Relaxed structures: Zr3GeO8

In Zr3GeO8, one Zr atom in 12 (4-fold site) was replaced by Pd or Pt. All runs used one cell of 48 atoms, in which the atoms and the lattice relaxed.

Pd substituting for Zr (4-fold site) in Zr3GeO8 (I-42m), 1 in 12, relaxed in HSE06:
48
Lattice="4.9865 -4.8819 0 5.0934 4.9887 0 -5.04 -0.0534 10.5063" pbc="T T T"
O 3.447 -1.243 0.89
O 1.599 1.293 0.89
O 6.532 1.424 0.909
O 3.607 3.615 0.909
O 4.02 -3.834 1.64
O 6.012 -0.998 1.64
O 0.869 -0.963 1.764
O 4.177 1.013 1.764
Pd 2.523 0.025 2.166
Zr 7.563 0.078 2.477
Zr 5.016 -2.416 2.732
Zr 5.07 2.519 2.802
O 3.379 -1.299 3.454
O 1.667 1.348 3.454
O 6.67 1.491 3.58
O 3.469 3.547 3.58
O 4.047 -3.685 4.331
O 5.986 -1.147 4.331
O 0.873 -1.25 4.449
O 4.173 1.3 4.449
Zr 2.472 -2.389 5.211
Zr 2.574 2.439 5.211
Ge -0.026 0.005 5.278
Ge 5.071 0.045 5.278
O 1.118 -3.931 6.194
O -1.166 -1.008 6.194
O 3.914 -0.973 6.159
O 1.131 1.023 6.159
O -1.493 1.502 6.928
O 1.552 3.43 6.928
O 1.513 -1.5 6.956
O 3.533 1.55 6.956
Zr -2.517 -0.028 7.818
Zr 2.523 0.025 7.835
Zr -0.024 -2.469 7.875
Zr 0.03 2.466 7.857
O 0.948 -3.967 8.828
O -0.996 -0.972 8.828
O 4.027 -0.919 8.82
O 1.019 0.968 8.82
O 1.41 -1.438 9.59
O -1.373 1.419 9.579
O 3.636 1.488 9.59
O 1.433 3.512 9.579
Zr 0.022 0.008 10.487
Zr 5.024 0.042 10.487
Ge -2.454 2.446 10.503
Ge 2.513 2.486 10.503

Pd substituting for Zr (4-fold site) in Zr3GeO8 (I-42m), 1 in 12, relaxed in PBEsol:
48
Lattice="4.9843 -4.8816 0 5.0993 4.9966 0 -5.0418 -0.0575 10.4591" pbc="T T T"
Ge 2.589 2.507 0.001
Ge 7.558 2.544 0.001
O 3.482 -1.265 0.913
O 1.566 1.318 0.913
O 6.504 1.449 0.928
O 3.643 3.601 0.928
O 3.995 -3.835 1.614
O 6.037 -0.993 1.614
O 0.862 -0.952 1.747
O 4.185 1.006 1.747
Pd 2.524 0.027 2.169
Zr 7.565 0.084 2.491
Zr 5.016 -2.414 2.689
Zr 5.073 2.525 2.768
O 3.395 -1.3 3.458
O 1.653 1.354 3.458
O 6.662 1.501 3.578
O 3.485 3.55 3.578
O 4.024 -3.696 4.283
O 6.008 -1.132 4.283
O 0.884 -1.246 4.41
O 4.163 1.3 4.41
Zr 2.471 -2.389 5.186
Zr 2.576 2.442 5.186
Ge -0.028 0.006 5.252
Ge 5.076 0.048 5.252
O 3.927 -0.991 6.148
O 1.121 1.045 6.148
O 1.108 -3.913 6.184
O -1.16 -1.029 6.184
O 1.515 -1.488 6.915
O -1.494 1.489 6.884
O 3.533 1.542 6.915
O 1.557 3.446 6.884
Zr -0.026 -2.471 7.819
Zr -2.518 -0.031 7.806
Zr 2.524 0.027 7.818
Zr 0.032 2.468 7.8
O 0.941 -3.956 8.803
O -0.992 -0.987 8.803
O 4.031 -0.932 8.794
O 1.017 0.986 8.794
O 1.426 -1.412 9.524
O -1.397 1.392 9.517
O 3.621 1.466 9.524
O 1.46 3.544 9.517
Zr 0.024 0.009 10.439
Zr 5.024 0.045 10.439

Pd substituting for Zr (4-fold site) in Zr3GeO8 (I-42m), 1 in 12, relaxed in r2SCAN:
48
Lattice="5.0039 -4.8995 0 5.1099 5.0053 0 -5.0569 -0.0529 10.532" pbc="T T T"
O 3.477 -1.269 0.9
O 1.586 1.319 0.9
O 6.547 1.438 0.914
O 3.625 3.617 0.914
O 4.029 -3.855 1.643
O 6.037 -0.995 1.643
O 0.864 -0.964 1.762
O 4.199 1.013 1.762
Pd 2.531 0.025 2.18
Zr 7.588 0.078 2.499
Zr 5.033 -2.425 2.721
Zr 5.086 2.527 2.798
O 3.4 -1.31 3.475
O 1.663 1.359 3.475
O 6.689 1.502 3.59
O 3.484 3.552 3.59
O 4.051 -3.711 4.334
O 6.016 -1.139 4.334
O 0.882 -1.245 4.453
O 4.18 1.294 4.453
Zr 2.481 -2.398 5.224
Zr 2.582 2.447 5.224
Ge -0.026 0.005 5.286
Ge 5.088 0.044 5.286
O 1.115 -3.942 6.209
O -1.162 -1.014 6.209
O 3.938 -0.982 6.175
O 1.124 1.032 6.175
O -1.504 1.507 6.946
O 1.562 3.442 6.946
O 1.522 -1.503 6.973
O 3.541 1.552 6.973
Zr -2.526 -0.028 7.848
Zr -0.024 -2.478 7.886
Zr 2.531 0.025 7.863
Zr 0.029 2.474 7.867
O 4.045 -0.926 8.842
O 1.018 0.975 8.842
O 0.947 -3.978 8.851
O -0.995 -0.978 8.851
O 1.425 -1.437 9.61
O -1.392 1.415 9.602
O 3.637 1.486 9.61
O 1.451 3.534 9.602
Zr 0.024 0.008 10.513
Zr 5.038 0.041 10.513
Ge -2.462 2.455 10.53
Ge 2.521 2.493 10.53

Pd substituting for Zr (4-fold site) in Zr3GeO8 (I-42m), 1 in 12, relaxed in HSEsol:
48
Lattice="4.9558 -4.8479 0 5.067 4.959 0 -5.0114 -0.0555 10.3948" pbc="T T T"
O 3.433 -1.242 0.894
O 1.584 1.294 0.894
O 6.478 1.439 0.918
O 3.606 3.572 0.918
O 3.981 -3.804 1.606
O 5.992 -0.992 1.606
O 0.865 -0.942 1.745
O 4.152 0.994 1.745
Pd 2.509 0.026 2.149
Zr 7.52 0.082 2.464
Zr 4.986 -2.398 2.689
Zr 5.042 2.505 2.758
O 3.359 -1.284 3.423
O 1.659 1.336 3.423
O 6.626 1.484 3.556
O 3.458 3.527 3.556
O 4.016 -3.669 4.266
O 5.957 -1.127 4.266
O 0.868 -1.237 4.39
O 4.149 1.289 4.39
Zr 2.459 -2.369 5.153
Ge -0.029 0.004 5.222
Ge 5.046 0.048 5.222
Zr 2.559 2.421 5.153
O 1.099 -3.894 6.143
O -1.149 -1.013 6.143
O 3.906 -0.975 6.105
O 1.111 1.027 6.105
O -1.486 1.483 6.84
O 1.547 3.417 6.84
O 1.506 -1.481 6.872
O 3.511 1.533 6.872
Zr -0.025 -2.454 7.774
Zr -2.503 -0.03 7.752
Zr 2.509 0.026 7.769
Zr 0.031 2.45 7.757
O 0.938 -3.93 8.749
O -0.988 -0.977 8.749
O 4.007 -0.922 8.74
O 1.01 0.974 8.74
O 1.42 -1.411 9.472
O -1.384 1.396 9.463
O 3.597 1.463 9.472
O 1.445 3.504 9.463
Zr 0.02 0.008 10.376
Zr 4.997 0.044 10.376
Ge -2.439 2.431 10.393
Ge 2.5 2.469 10.393

Pt substituting for Zr (4-fold site) in Zr3GeO8 (I-42m), 1 in 12, relaxed in HSE06:
48
Lattice="4.9945 -4.8849 0 5.0993 4.9894 0 -5.0469 -0.0523 10.5125" pbc="T T T"
Ge 2.58 2.508 0.002
Ge 7.558 2.539 0.002
O 3.444 -1.244 0.899
O 1.594 1.301 0.899
O 6.544 1.421 0.917
O 3.593 3.625 0.917
O 4.022 -3.831 1.655
O 6.01 -0.997 1.655
O 0.842 -0.957 1.79
O 4.197 1.014 1.79
Pt 2.519 0.028 2.177
Zr 7.566 0.081 2.49
Zr 5.016 -2.414 2.754
Zr 5.069 2.523 2.828
O 3.375 -1.303 3.468
O 1.664 1.36 3.468
O 6.674 1.494 3.598
O 3.463 3.552 3.598
O 4.048 -3.684 4.351
O 5.985 -1.144 4.351
O 0.868 -1.247 4.473
O 4.17 1.304 4.473
Zr 2.472 -2.388 5.228
Zr 2.566 2.445 5.228
Ge -0.034 0.008 5.298
Ge 5.072 0.049 5.298
O 1.114 -3.929 6.213
O -1.175 -1.004 6.213
O 3.914 -0.97 6.179
O 1.124 1.027 6.179
O -1.502 1.507 6.949
O 1.546 3.435 6.949
O 1.51 -1.498 6.975
O 3.528 1.555 6.975
Zr -2.528 -0.024 7.839
Zr -0.031 -2.466 7.891
Zr 2.519 0.028 7.851
Zr 0.022 2.471 7.874
O 0.942 -3.966 8.845
O -1.003 -0.967 8.845
O 4.023 -0.919 8.838
O 1.016 0.976 8.838
O 1.402 -1.434 9.604
O -1.382 1.422 9.603
O 3.636 1.491 9.604
O 1.426 3.52 9.603
Zr 0.023 0.014 10.505
Zr 5.015 0.043 10.505

Pt substituting for Zr (4-fold site) in Zr3GeO8 (I-42m), 1 in 12, relaxed in PBEsol:
48
Lattice="4.9913 -4.8829 0 5.1054 4.997 0 -5.0484 -0.0571 10.4651" pbc="T T T"
Ge 2.583 2.517 0.006
Ge 7.562 2.542 0.006
O 3.477 -1.264 0.923
O 1.563 1.326 0.923
O 6.513 1.451 0.939
O 3.632 3.608 0.939
O 3.995 -3.83 1.628
O 6.036 -0.991 1.628
O 0.834 -0.94 1.778
O 4.205 1.002 1.778
Pt 2.52 0.031 2.177
Zr 7.568 0.088 2.502
Zr 5.015 -2.411 2.709
Zr 5.072 2.529 2.794
O 3.386 -1.3 3.466
O 1.654 1.362 3.466
O 6.667 1.504 3.595
O 3.478 3.555 3.595
O 4.026 -3.691 4.302
O 6.005 -1.13 4.302
O 0.878 -1.244 4.435
O 4.162 1.306 4.435
Zr 2.47 -2.386 5.203
Zr 2.57 2.448 5.203
Ge -0.037 0.009 5.273
Ge 5.077 0.052 5.273
O 1.105 -3.91 6.202
O -1.171 -1.025 6.202
O 3.925 -0.987 6.167
O 1.114 1.049 6.167
O 1.512 -1.486 6.934
O -1.503 1.494 6.905
O 3.528 1.548 6.934
O 1.551 3.451 6.905
Zr -0.033 -2.468 7.835
Zr -2.529 -0.026 7.827
Zr 2.52 0.031 7.834
Zr 0.024 2.472 7.817
O 0.933 -3.953 8.82
O -0.999 -0.982 8.82
O 4.026 -0.933 8.813
O 1.014 0.994 8.813
O 1.418 -1.407 9.538
O -1.406 1.393 9.542
O 3.621 1.468 9.538
O 1.454 3.551 9.542
Zr 0.025 0.015 10.456
Zr 5.015 0.047 10.456

Pt substituting for Zr (4-fold site) in Zr3GeO8 (I-42m), 1 in 12, relaxed in r2SCAN:
48
Lattice="5.0109 -4.9005 0 5.1161 5.0055 0 -5.0635 -0.0525 10.5372" pbc="T T T"
Ge 2.588 2.517 0.004
Ge 7.582 2.546 0.004
O 3.471 -1.268 0.91
O 1.583 1.325 0.91
O 6.557 1.438 0.924
O 3.614 3.624 0.924
O 4.029 -3.85 1.657
O 6.036 -0.994 1.657
O 0.838 -0.954 1.791
O 4.217 1.011 1.791
Pt 2.527 0.029 2.187
Zr 7.591 0.081 2.511
Zr 5.033 -2.422 2.743
Zr 5.085 2.531 2.823
O 3.392 -1.31 3.483
O 1.663 1.367 3.483
O 6.693 1.505 3.607
O 3.477 3.557 3.607
O 4.053 -3.707 4.354
O 6.013 -1.137 4.354
O 0.876 -1.243 4.478
O 4.178 1.3 4.478
Zr 2.479 -2.394 5.24
Zr 2.575 2.452 5.24
Ge -0.034 0.009 5.307
Ge 5.089 0.048 5.307
O 1.111 -3.938 6.228
O -1.172 -1.01 6.228
O 3.937 -0.978 6.194
O 1.118 1.035 6.194
O 1.519 -1.5 6.991
O -1.513 1.512 6.966
O 3.536 1.558 6.991
O 1.556 3.446 6.966
Zr -0.031 -2.474 7.902
Zr -2.536 -0.024 7.867
Zr 2.527 0.029 7.878
Zr 0.022 2.479 7.883
O 0.94 -3.975 8.868
O -1.001 -0.973 8.868
O 4.04 -0.926 8.861
O 1.015 0.983 8.861
O 1.418 -1.432 9.624
O -1.401 1.417 9.625
O 3.637 1.489 9.624
O 1.445 3.541 9.625
Zr 0.025 0.014 10.53
Zr 5.029 0.043 10.53

Pt substituting for Zr (4-fold site) in Zr3GeO8 (I-42m), 1 in 12, relaxed in HSEsol:
48
Lattice="4.9644 -4.8511 0 5.0728 4.9592 0 -5.0186 -0.0541 10.4009" pbc="T T T"
Ge 2.565 2.495 0.003
Ge 7.517 2.523 0.003
O 3.431 -1.244 0.903
O 1.578 1.303 0.903
O 6.491 1.436 0.926
O 3.591 3.582 0.926
O 3.983 -3.802 1.621
O 5.991 -0.991 1.621
O 0.835 -0.936 1.77
O 4.175 0.994 1.77
Pt 2.505 0.029 2.16
Zr 7.523 0.083 2.476
Zr 4.987 -2.396 2.71
Zr 5.041 2.509 2.785
O 3.356 -1.289 3.437
O 1.654 1.348 3.437
O 6.631 1.486 3.573
O 3.452 3.532 3.573
O 4.017 -3.668 4.286
O 5.957 -1.125 4.286
O 0.865 -1.234 4.414
O 4.145 1.292 4.414
Zr 2.458 -2.369 5.171
Ge -0.036 0.007 5.242
Ge 5.046 0.052 5.242
Zr 2.551 2.428 5.171
O 3.907 -0.973 6.126
O 1.102 1.032 6.126
O 1.095 -3.891 6.162
O -1.158 -1.01 6.162
O 1.504 -1.478 6.89
O -1.496 1.488 6.861
O 3.506 1.537 6.89
O 1.541 3.422 6.861
Zr -0.031 -2.45 7.789
Zr -2.514 -0.025 7.773
Zr 2.505 0.029 7.785
Zr 0.023 2.455 7.773
O 0.931 -3.928 8.765
O -0.994 -0.972 8.765
O 4.003 -0.924 8.759
O 1.007 0.982 8.759
O 1.413 -1.406 9.485
O -1.394 1.397 9.487
O 3.597 1.465 9.485
O 1.439 3.513 9.487
Zr 0.022 0.014 10.393
Zr 4.988 0.045 10.393
